Relaxed structures: InScSTe2

A second layer was laid on a sheet of InScSTe2, in different stackings. The atoms and the in-plane lattice relaxed, and the threefold axis kept the layers from sliding.

A sheet of InScSTe2, relaxed in PBE+D3(BJ) (GPAW):
5
Lattice="4.0437 0 0 -2.0218 3.5019 0 0 0 19.8062" pbc="T T F"
S 0 2.335 6.735
Sc 2.022 1.167 7.693
Te 0 0 9.672
In 0 2.335 11.709
Te 2.022 1.167 13.297

A sheet of InScSTe2, two layers, parallel, S over In, relaxed in PBE+D3(BJ) (GPAW):
10
Lattice="4.0526 0 0 -2.0263 3.5096 0 0 0 29.0209" pbc="T T F"
S 0 0 6.501
Sc 0 2.34 7.454
Te 2.026 1.17 9.431
In 0 0 11.464
Te 0 2.34 13.04
S 0 0 16.005
Sc 0 2.34 16.929
Te 2.026 1.17 18.901
In 0 0 20.935
Te 0 2.34 22.518

A sheet of InScSTe2, two layers, parallel, S over Te, relaxed in PBE+D3(BJ) (GPAW):
10
Lattice="4.0378 0 0 -2.0189 3.4968 0 0 0 29.7209" pbc="T T F"
S 0 0 6.475
Sc 0 2.331 7.438
Te 2.019 1.166 9.418
In 0 0 11.455
Te 0 2.331 13.055
S 0 2.331 16.68
Sc 2.019 1.166 17.645
Te 0 0 19.612
In 0 2.331 21.655
Te 2.019 1.166 23.245

A sheet of InScSTe2, two layers, turned 180°, S over In, relaxed in PBE+D3(BJ) (GPAW):
10
Lattice="4.0402 0 0 -2.0201 3.4989 0 0 0 29.0209" pbc="T T F"
S 0 0 6.42
Sc 0 2.333 7.382
Te 2.02 1.166 9.363
In 0 0 11.4
Te 0 2.333 12.992
S 0 0 16.04
Sc 2.02 1.166 17.003
Te 0 2.333 18.967
In 0 0 21.011
Te 2.02 1.166 22.6

A sheet of InScSTe2, two layers, turned 180°, S over a deeper Te, relaxed in PBE+D3(BJ) (GPAW):
10
Lattice="4.0571 0 0 -2.0285 3.5135 0 0 0 29.0209" pbc="T T F"
S 0 0 6.571
Sc 0 2.342 7.52
Te 2.029 1.171 9.498
In 0 0 11.528
Te 0 2.342 13.103
S 2.029 1.171 15.952
Sc 0 2.342 16.86
Te 0 0 18.832
In 2.029 1.171 20.866
Te 0 2.342 22.447
